Relaxed structures: LiAl

One point defect at a time was put into strained LiAl: Li vacancy; Al vacancy; Li-on-Al antisite. The perfect cell has 32 atoms. Its lattice was held, and the atoms relaxed.

LiAl (R-3m), under +2% of biaxial strain in the (111) plane, relaxed in PBEsol (Quantum ESPRESSO):
{"group": "R-3m", "cell": {"a": 4.558, "c": 10.884}, "sites": [["Al", "6c", 0, 0, 0.3748], ["Li", "6c", 0, 0, 0.1245]]}

A neutral Li vacancy in LiAl (R-3m), under +2% of biaxial strain in the (111) plane, 32-atom cell, relaxed in PBEsol (Quantum ESPRESSO):
{"group": "R3m", "cell": {"a": 9.117, "c": 21.769}, "sites": [["Al", "3a", 0, 0, 0.3759], ["Al", "3a", 0, 0, 0.503], ["Al", "3a", 0, 0, 0.8743], ["Al", "3a", 0, 0, 0.9996], ["Al", "9b", 0.0036, 0.5018, 0.8746], ["Al", "9b", 0.1672, 0.3344, 0.8332], ["Al", "9b", 0.1686, 0.3372, 0.7091], ["Al", "9b", 0.1693, 0.3385, 0.3327], ["Li", "3a", 0, 0, 0.125], ["Li", "3a", 0, 0, 0.2511], ["Li", "3a", 0, 0, 0.7391], ["Li", "9b", 0.001, 0.5005, 0.6249], ["Li", "9b", 0.0235, 0.5117, 0.2526], ["Li", "9b", 0.1673, 0.3346, 0.4588], ["Li", "9b", 0.1679, 0.3359, 0.083]]}

A neutral Al vacancy in LiAl (R-3m), under +2% of biaxial strain in the (111) plane, 32-atom cell, relaxed in PBEsol (Quantum ESPRESSO):
{"group": "R3m", "cell": {"a": 9.117, "c": 21.769}, "sites": [["Al", "3a", 0, 0, 0.3751], ["Al", "3a", 0, 0, 0.501], ["Al", "3a", 0, 0, 0.998], ["Al", "9b", 0.0019, 0.5009, 0.3745], ["Al", "9b", 0.1669, 0.3338, 0.3329], ["Al", "9b", 0.167, 0.3339, 0.2085], ["Al", "9b", 0.1679, 0.3358, 0.8331], ["Li", "3a", 0, 0, 0.1244], ["Li", "3a", 0, 0, 0.2467], ["Li", "3a", 0, 0, 0.627], ["Li", "3a", 0, 0, 0.774], ["Li", "9b", 0.0083, 0.5042, 0.7505], ["Li", "9b", 0.0097, 0.5049, 0.123], ["Li", "9b", 0.1715, 0.343, 0.9601], ["Li", "9b", 0.1912, 0.3825, 0.5771]]}

A neutral Li-on-Al antisite in LiAl (R-3m), under +2% of biaxial strain in the (111) plane, 32-atom cell, relaxed in PBEsol (Quantum ESPRESSO):
{"group": "R3m", "cell": {"a": 9.117, "c": 21.769}, "sites": [["Al", "3a", 0, 0, 0.3751], ["Al", "3a", 0, 0, 0.5001], ["Al", "3a", 0, 0, 0.9987], ["Al", "9b", 0.0016, 0.5008, 0.5004], ["Al", "9b", 0.002, 0.501, 0.8747], ["Al", "9b", 0.1671, 0.3342, 0.333], ["Al", "9b", 0.1677, 0.3354, 0.7089], ["Li", "3a", 0, 0, 0.1254], ["Li", "3a", 0, 0, 0.2485], ["Li", "3a", 0, 0, 0.6249], ["Li", "3a", 0, 0, 0.7529], ["Li", "3a", 0, 0, 0.8744], ["Li", "9b", 0.0001, 0.5, 0.125], ["Li", "9b", 0.0041, 0.502, 0.7505], ["Li", "9b", 0.167, 0.3339, 0.9587], ["Li", "9b", 0.1715, 0.343, 0.5821]]}
